Relaxed structures: Ge3N4

In Ge3N4, one Ge atom in 12 (4-fold site) was replaced by Al, In or Sb. All runs used one cell of 28 atoms, in which the atoms and the lattice relaxed.

Al substituting for Ge (4-fold site) in Ge3N4 (Fd-3m), 1 in 12, spin-polarized, relaxed in PBE (VASP):
{"group": "P-4m2", "cell": {"a": 5.876, "c": 8.329}, "sites": [["Al", "1c", 0.5, 0.5, 0.5], ["Ge", "1a", 0, 0, 0], ["Ge", "2g", 0, 0.5, 0.2497], ["Ge", "4j", 0, 0.2542, 0.6257], ["Ge", "4k", 0.2495, 0.5, 0.8732], ["N", "4j", 0, 0.2336, 0.3831], ["N", "4j", 0, 0.2648, 0.8682], ["N", "4k", 0.2338, 0.5, 0.6346], ["N", "4k", 0.2659, 0.5, 0.1162]]}

In substituting for Ge (4-fold site) in Ge3N4 (Fd-3m), 1 in 12, spin-polarized, relaxed in PBE (VASP):
{"group": "P-4m2", "cell": {"a": 5.938, "c": 8.433}, "sites": [["Ge", "1a", 0, 0, 0], ["Ge", "2g", 0, 0.5, 0.2498], ["Ge", "4j", 0, 0.2491, 0.6313], ["Ge", "4k", 0.2456, 0.5, 0.8784], ["In", "1c", 0.5, 0.5, 0.5], ["N", "4j", 0, 0.2348, 0.3842], ["N", "4j", 0, 0.2621, 0.872], ["N", "4k", 0.2167, 0.5, 0.6476], ["N", "4k", 0.2672, 0.5, 0.117]]}

Sb substituting for Ge (4-fold site) in Ge3N4 (Fd-3m), 1 in 12, relaxed in PBE (VASP):
{"group": "P-4m2", "cell": {"a": 5.96, "c": 8.417}, "sites": [["Ge", "1a", 0, 0, 0], ["Ge", "2g", 0, 0.5, 0.249], ["Ge", "4j", 0, 0.2458, 0.6306], ["Ge", "4k", 0.2462, 0.5, 0.88], ["N", "4j", 0, 0.2345, 0.3842], ["N", "4j", 0, 0.2643, 0.8704], ["N", "4k", 0.2163, 0.5, 0.6436], ["N", "4k", 0.2686, 0.5, 0.1179], ["Sb", "1c", 0.5, 0.5, 0.5]]}
